Relaxed structures: TaV5W4

Films of TaV5W4 were cut with (110) or (101) faces. Each has the bulk's composition, and bare surfaces. Indices refer to the conventional cell of the ordered crystal (P4/mmm). On the cubic axes of the simpler crystal in which Ta and W aren't told apart, (110) is of the type {110} and (101) is of the type {510}. The in-plane lattice was held at the bulk's, and all atoms relaxed.

TaV5W4 (P4/mmm), relaxed in PBEsol:
{"group": "P4/mmm", "cell": {"a": 3.058, "c": 15.387}, "sites": [["Ta", "1a", 0, 0, 0], ["V", "1d", 0.5, 0.5, 0.5], ["V", "2h", 0.5, 0.5, 0.1063], ["V", "2h", 0.5, 0.5, 0.3027], ["W", "2g", 0, 0, 0.2026], ["W", "2g", 0, 0, 0.4011]]}

The (110) surface of TaV5W4 (P4/mmm), 8.7 Å film, relaxed in r2SCAN:
40
Lattice="15.4868 0 0 0 4.3516 0 0 0 19.4974" pbc="T T F"
W 6.226 2.176 6.535
W 9.26 2.176 6.535
V 1.729 0 6.56
V 4.722 0 6.585
V 7.743 0 6.582
V 10.765 0 6.585
V 13.757 0 6.56
Ta 0 2.176 6.56
W 3.17 2.176 6.553
W 12.316 2.176 6.553
Ta 0 0 8.61
V 1.643 2.176 8.642
V 13.844 2.176 8.642
W 3.142 0 8.658
W 6.216 0 8.663
W 9.271 0 8.663
W 12.345 0 8.658
V 4.694 2.176 8.651
V 7.743 2.176 8.652
V 10.792 2.176 8.651
V 4.694 0 10.846
V 7.743 0 10.846
V 10.792 0 10.846
W 3.142 2.176 10.839
W 6.216 2.176 10.835
W 9.271 2.176 10.835
W 12.345 2.176 10.839
V 1.643 0 10.855
V 13.844 0 10.855
Ta 0 2.176 10.887
Ta 0 0 12.937
W 3.17 0 12.944
W 12.316 0 12.944
V 1.729 2.176 12.937
V 4.722 2.176 12.912
V 7.743 2.176 12.916
V 10.765 2.176 12.912
V 13.757 2.176 12.937
W 6.226 0 12.963
W 9.26 0 12.963

The (110) surface of TaV5W4 (P4/mmm), 8.7 Å film, relaxed in PBEsol:
40
Lattice="15.3875 0 0 0 4.3246 0 0 0 19.4974" pbc="T T F"
W 6.184 2.162 6.547
W 9.204 2.162 6.547
V 1.695 0 6.576
V 4.683 0 6.605
V 7.694 0 6.602
V 10.705 0 6.605
V 13.693 0 6.576
Ta 0 2.162 6.552
W 3.144 2.162 6.569
W 12.244 2.162 6.569
Ta 0 0 8.621
V 1.618 2.162 8.646
V 13.77 2.162 8.646
W 3.115 0 8.667
W 6.173 0 8.671
W 9.214 0 8.671
W 12.273 0 8.667
V 4.658 2.162 8.658
V 7.694 2.162 8.658
V 10.73 2.162 8.658
V 4.658 0 10.84
V 7.694 0 10.84
V 10.73 0 10.84
W 3.115 2.162 10.831
W 6.173 2.162 10.827
W 9.214 2.162 10.827
W 12.273 2.162 10.831
V 1.618 0 10.851
V 13.77 0 10.851
Ta 0 2.162 10.877
Ta 0 0 12.945
W 3.144 0 12.929
W 12.244 0 12.929
V 1.695 2.162 12.922
V 4.683 2.162 12.892
V 7.694 2.162 12.895
V 10.705 2.162 12.892
V 13.693 2.162 12.922
W 6.184 0 12.95
W 9.204 0 12.95

The (101) surface of TaV5W4 (P4/mmm), 9.0 Å film, relaxed in r2SCAN:
30
Lattice="15.7895 0 0 0 3.0771 0 0 0 21.4165" pbc="T T F"
V 1.313 1.539 6.56
W 9.527 0 6.802
V 4.381 1.539 7.211
W 12.053 0 7.251
Ta 15.173 0 7.554
V 7.518 1.539 7.715
W 2.474 0 8.16
V 10.354 1.539 8.584
W 5.576 0 8.786
V 13.294 1.539 8.875
V 0.668 1.539 9.397
W 8.515 0 9.599
V 3.699 1.539 9.959
W 11.562 0 10.269
Ta 14.579 0 10.708
V 6.684 1.539 10.708
W 1.806 0 11.147
V 9.669 1.539 11.457
W 4.853 0 11.818
V 12.7 1.539 12.02
V 0.074 1.539 12.542
W 7.793 0 12.63
V 3.015 1.539 12.832
W 10.894 0 13.256
V 5.85 1.539 13.702
Ta 13.985 0 13.862
W 1.316 0 14.165
V 8.987 1.539 14.206
W 3.841 0 14.615
V 12.056 1.539 14.857

The (101) surface of TaV5W4 (P4/mmm), 9.0 Å film, relaxed in PBEsol:
30
Lattice="15.6884 0 0 0 3.0579 0 0 0 21.4165" pbc="T T F"
V 1.271 1.529 6.598
W 9.416 0 6.801
V 4.337 1.529 7.234
W 11.945 0 7.261
Ta 15.057 0 7.581
V 7.449 1.529 7.717
W 2.444 0 8.198
V 10.268 1.529 8.585
W 5.531 0 8.803
V 13.213 1.529 8.881
V 0.659 1.529 9.413
W 8.453 0 9.597
V 3.671 1.529 9.971
W 11.486 0 10.246
Ta 14.486 0 10.708
V 6.641 1.529 10.708
W 1.797 0 11.17
V 9.612 1.529 11.446
W 4.829 0 11.82
V 12.624 1.529 12.003
V 0.07 1.529 12.536
W 7.752 0 12.613
V 3.015 1.529 12.831
W 10.838 0 13.219
V 5.834 1.529 13.699
Ta 13.914 0 13.836
W 1.338 0 14.155
V 8.946 1.529 14.183
W 3.867 0 14.616
V 12.012 1.529 14.819
